Relaxed structures: V2MoPd

In V2MoPd, a fraction x of the V atoms was replaced by W. Every composition used one cell of 16 atoms with 8 of these sites, and the atoms and the lattice relaxed.

V2MoPd (P4/nmm), relaxed in PBEsol:
{"group": "P4/nmm", "origin": 2, "cell": {"a": 3.04, "c": 12.086}, "sites": [["Mo", "2c", 0.25, 0.25, 0.1852], ["Pd", "2c", 0.25, 0.25, 0.4254], ["V", "2c", 0.25, 0.25, 0.6929], ["V", "2c", 0.25, 0.25, 0.9359]]}

V2MoPd (P4/nmm), relaxed in HSE06:
{"group": "P4/nmm", "origin": 2, "cell": {"a": 3.04, "c": 12.213}, "sites": [["Mo", "2c", 0.25, 0.25, 0.8152], ["Pd", "2c", 0.25, 0.25, 0.5768], ["V", "2c", 0.25, 0.25, 0.0635], ["V", "2c", 0.25, 0.25, 0.3052]]}

V7WMo4Pd4 (I4mm), relaxed in PBEsol:
{"group": "I4mm", "cell": {"a": 4.325, "c": 24.181}, "sites": [["Mo", "2a", 0, 0, 0.1564], ["Mo", "2a", 0, 0, 0.656], ["Mo", "4b", 0, 0.5, 0.3442], ["Pd", "2a", 0, 0, 0.0368], ["Pd", "2a", 0, 0, 0.5367], ["Pd", "4b", 0, 0.5, 0.4634], ["V", "2a", 0, 0, 0.2824], ["V", "2a", 0, 0, 0.4052], ["V", "2a", 0, 0, 0.9062], ["V", "4b", 0, 0.5, 0.0951], ["V", "4b", 0, 0.5, 0.2168], ["W", "2a", 0, 0, 0.7812]]}

V7WMo4Pd4 (I4mm), relaxed in HSE06:
{"group": "I4mm", "cell": {"a": 4.323, "c": 24.464}, "sites": [["Mo", "2a", 0, 0, 0.1565], ["Mo", "2a", 0, 0, 0.6566], ["Mo", "4b", 0, 0.5, 0.3439], ["Pd", "2a", 0, 0, 0.038], ["Pd", "2a", 0, 0, 0.538], ["Pd", "4b", 0, 0.5, 0.4622], ["V", "2a", 0, 0, 0.2822], ["V", "2a", 0, 0, 0.4042], ["V", "2a", 0, 0, 0.9051], ["V", "4b", 0, 0.5, 0.0961], ["V", "4b", 0, 0.5, 0.2172], ["W", "2a", 0, 0, 0.7805]]}

VWMoPd (I4mm), relaxed in PBEsol:
{"group": "I4mm", "cell": {"a": 4.407, "c": 24.183}, "sites": [["Mo", "2a", 0, 0, 0.1578], ["Mo", "2a", 0, 0, 0.6574], ["Mo", "4b", 0, 0.5, 0.344], ["Pd", "2a", 0, 0, 0.0327], ["Pd", "2a", 0, 0, 0.5325], ["Pd", "4b", 0, 0.5, 0.4646], ["V", "2a", 0, 0, 0.2828], ["V", "2a", 0, 0, 0.9071], ["V", "4b", 0, 0.5, 0.2178], ["W", "2a", 0, 0, 0.406], ["W", "2a", 0, 0, 0.7817], ["W", "4b", 0, 0.5, 0.0945]]}

VWMoPd (I4mm), relaxed in HSE06:
{"group": "I4mm", "cell": {"a": 4.404, "c": 24.426}, "sites": [["Mo", "2a", 0, 0, 0.158], ["Mo", "2a", 0, 0, 0.6578], ["Mo", "4b", 0, 0.5, 0.3438], ["Pd", "2a", 0, 0, 0.0337], ["Pd", "2a", 0, 0, 0.5333], ["Pd", "4b", 0, 0.5, 0.4638], ["V", "2a", 0, 0, 0.2825], ["V", "2a", 0, 0, 0.9059], ["V", "4b", 0, 0.5, 0.2181], ["W", "2a", 0, 0, 0.4054], ["W", "2a", 0, 0, 0.7812], ["W", "4b", 0, 0.5, 0.0954]]}

VW7Mo4Pd4 (I4mm), relaxed in PBEsol:
{"group": "I4mm", "cell": {"a": 4.488, "c": 24.042}, "sites": [["Mo", "2a", 0, 0, 0.1536], ["Mo", "2a", 0, 0, 0.6543], ["Mo", "4b", 0, 0.5, 0.3459], ["Pd", "2a", 0, 0, 0.031], ["Pd", "2a", 0, 0, 0.5312], ["Pd", "4b", 0, 0.5, 0.4687], ["V", "2a", 0, 0, 0.7839], ["W", "2a", 0, 0, 0.2828], ["W", "2a", 0, 0, 0.4091], ["W", "2a", 0, 0, 0.9088], ["W", "4b", 0, 0.5, 0.0904], ["W", "4b", 0, 0.5, 0.2178]]}

VW7Mo4Pd4 (I4mm), relaxed in HSE06:
{"group": "I4mm", "cell": {"a": 4.498, "c": 24.078}, "sites": [["Mo", "2a", 0, 0, 0.1533], ["Mo", "2a", 0, 0, 0.6541], ["Mo", "4b", 0, 0.5, 0.346], ["Pd", "2a", 0, 0, 0.0309], ["Pd", "2a", 0, 0, 0.5313], ["Pd", "4b", 0, 0.5, 0.4686], ["V", "2a", 0, 0, 0.7841], ["W", "2a", 0, 0, 0.283], ["W", "2a", 0, 0, 0.4094], ["W", "2a", 0, 0, 0.9095], ["W", "4b", 0, 0.5, 0.0899], ["W", "4b", 0, 0.5, 0.2176]]}

W2MoPd (P4/nmm), relaxed in r2SCAN:
{"group": "P4/nmm", "origin": 2, "cell": {"a": 3.204, "c": 12.104}, "sites": [["Mo", "2c", 0.25, 0.25, 0.1945], ["Pd", "2c", 0.25, 0.25, 0.4382], ["W", "2c", 0.25, 0.25, 0.6805], ["W", "2c", 0.25, 0.25, 0.9349]]}

W2MoPd (P4/nmm), relaxed in PBEsol:
{"group": "P4/nmm", "origin": 2, "cell": {"a": 3.191, "c": 12.006}, "sites": [["Mo", "2c", 0.25, 0.25, 0.1946], ["Pd", "2c", 0.25, 0.25, 0.4388], ["W", "2c", 0.25, 0.25, 0.6796], ["W", "2c", 0.25, 0.25, 0.9341]]}

W2MoPd (P4/nmm), relaxed in HSE06:
{"group": "P4/nmm", "origin": 2, "cell": {"a": 3.199, "c": 12.016}, "sites": [["Mo", "2c", 0.25, 0.25, 0.1948], ["Pd", "2c", 0.25, 0.25, 0.4389], ["W", "2c", 0.25, 0.25, 0.6788], ["W", "2c", 0.25, 0.25, 0.9339]]}
